Relaxed structures: In6P5As

Films of In6P5As with (010) faces were cut to different thicknesses. Each has the bulk's composition, and bare surfaces. Indices refer to the conventional cell of the ordered crystal (Cm). On the cubic axes of the simpler crystal in which P and As aren't told apart, (010) is of the type {110}. The in-plane lattice was held at the bulk's, and all atoms relaxed.

In6P5As (Cm), relaxed in PBEsol (GPAW):
{"group": "Cm", "cell": {"a": 7.229, "b": 12.522, "c": 7.229, "beta": 109.46}, "sites": [["As", "2a", 0.2914, 0, 0.8753], ["In", "2a", 0.1645, 0, 0.4922], ["In", "2a", 0.1742, 0.5, 0.0028], ["In", "4b", 0.164, 0.171, 0.0021], ["In", "4b", 0.1666, 0.3335, 0.5004], ["P", "2a", 0.2914, 0.5, 0.3755], ["P", "4b", 0.2916, 0.3338, 0.8743], ["P", "4b", 0.292, 0.1678, 0.3752]]}

The (010) surface of In6P5As (Cm), 6.3 Å film, relaxed in PBEsol (GPAW):
12
Lattice="7.2289 -0.0001 0 -2.4079 6.816 0 0 0 17.2912" pbc="T T F"
P 5.639 1.963 6.328
P 0.833 5.39 6.328
In 3.383 1.016 6.923
In -1.411 4.407 6.871
In 6.617 1.338 8.646
P 1.84 2.108 8.646
In 1.748 4.676 8.646
As 4.243 5.52 8.646
In 3.383 1.016 10.368
In -1.411 4.407 10.421
P 5.639 1.963 10.963
P 0.833 5.39 10.963

The (010) surface of In6P5As (Cm), 12.5 Å film, relaxed in PBEsol (GPAW):
24
Lattice="7.2289 -0.0001 0 -2.4079 6.816 0 0 0 23.5632" pbc="T T F"
P 5.677 1.936 6.301
P 0.876 5.361 6.328
In 3.477 0.954 7.031
In -1.328 4.345 6.966
In 6.741 1.251 8.523
In 1.869 4.59 8.555
P 1.924 2.049 8.686
As 4.329 5.459 8.692
P 5.553 2.034 10.669
P 0.735 5.447 10.708
In 3.141 1.191 10.788
In 5.57 4.577 10.85
In 6.774 1.169 12.713
In 1.937 4.599 12.775
P 1.939 2.039 12.856
P 4.349 5.442 12.894
As 5.533 2.051 14.871
P 0.72 5.457 14.877
In 3.072 1.182 15.008
In 5.537 4.659 15.04
In 2.273 4.362 16.533
In -0.124 0.937 16.598
P 2.08 1.953 17.235
P 4.473 5.344 17.262

The (010) surface of In6P5As (Cm), 18.8 Å film, relaxed in PBEsol (GPAW):
36
Lattice="7.2289 -0.0001 0 -2.4079 6.816 0 0 0 29.8353" pbc="T T F"
P 5.707 1.912 6.309
P 0.908 5.34 6.337
In 3.503 0.936 7.03
In -1.299 4.325 6.955
In 6.763 1.235 8.539
In 1.89 4.575 8.573
P 1.947 2.032 8.682
As 4.352 5.443 8.672
P 5.581 2.014 10.69
P 0.765 5.427 10.731
In 3.168 1.17 10.774
In 5.599 4.558 10.817
In 6.791 1.157 12.754
P 1.951 2.031 12.829
In 1.957 4.584 12.821
P 4.36 5.434 12.843
In 3.116 1.154 14.918
As 5.581 2.017 14.918
In 5.578 4.627 14.918
P 0.76 5.429 14.918
P 1.951 2.031 17.006
In 1.957 4.584 17.014
P 4.36 5.434 16.992
In 6.791 1.157 17.082
In 5.599 4.558 19.018
In 3.168 1.17 19.061
P 5.581 2.014 19.146
P 0.765 5.427 19.104
P 1.947 2.032 21.153
As 4.352 5.443 21.163
In 6.763 1.235 21.296
In 1.89 4.575 21.263
In 3.503 0.936 22.806
In -1.299 4.325 22.88
P 5.707 1.912 23.526
P 0.908 5.34 23.499
